Relaxed structures: TiNiCu

In TiNiCu, one Ni atom in 9 was replaced by Fe or Pd. All runs used one cell of 27 atoms, in which the atoms and the lattice relaxed.

TiNiCu (I4mm), relaxed in LDA (VASP):
{"group": "I4mm", "cell": {"a": 3.062, "c": 7.727}, "sites": [["Cu", "2a", 0, 0, 0.6694], ["Ni", "2a", 0, 0, 0.3363], ["Ti", "2a", 0, 0, 0.9942]]}

Fe substituting for Ni in TiNiCu (I4mm), 1 in 9, relaxed in LDA (VASP):
{"group": "I4mm", "cell": {"a": 9.159, "c": 7.77}, "sites": [["Cu", "2a", 0, 0, 0.3444], ["Cu", "8c", 0.168, 0.168, 0.835], ["Cu", "8d", 0, 0.3331, 0.3348], ["Fe", "2a", 0, 0, 0.0165], ["Ni", "8c", 0.1669, 0.1669, 0.5047], ["Ni", "8d", 0, 0.3354, 0.0012], ["Ti", "2a", 0, 0, 0.6637], ["Ti", "8c", 0.1627, 0.1627, 0.1585], ["Ti", "8d", 0, 0.3328, 0.6596]]}

Pd substituting for Ni in TiNiCu (I4mm), 1 in 9, relaxed in LDA (VASP):
{"group": "I4mm", "cell": {"a": 9.232, "c": 7.758}, "sites": [["Cu", "2a", 0, 0, 0.3366], ["Cu", "8c", 0.1712, 0.1712, 0.8345], ["Cu", "8d", 0, 0.3336, 0.3365], ["Ni", "8c", 0.1662, 0.1662, 0.5037], ["Ni", "8d", 0, 0.3331, 0.0039], ["Pd", "2a", 0, 0, 0.9953], ["Ti", "2a", 0, 0, 0.6567], ["Ti", "8c", 0.1691, 0.1691, 0.1634], ["Ti", "8d", 0, 0.3336, 0.6608]]}
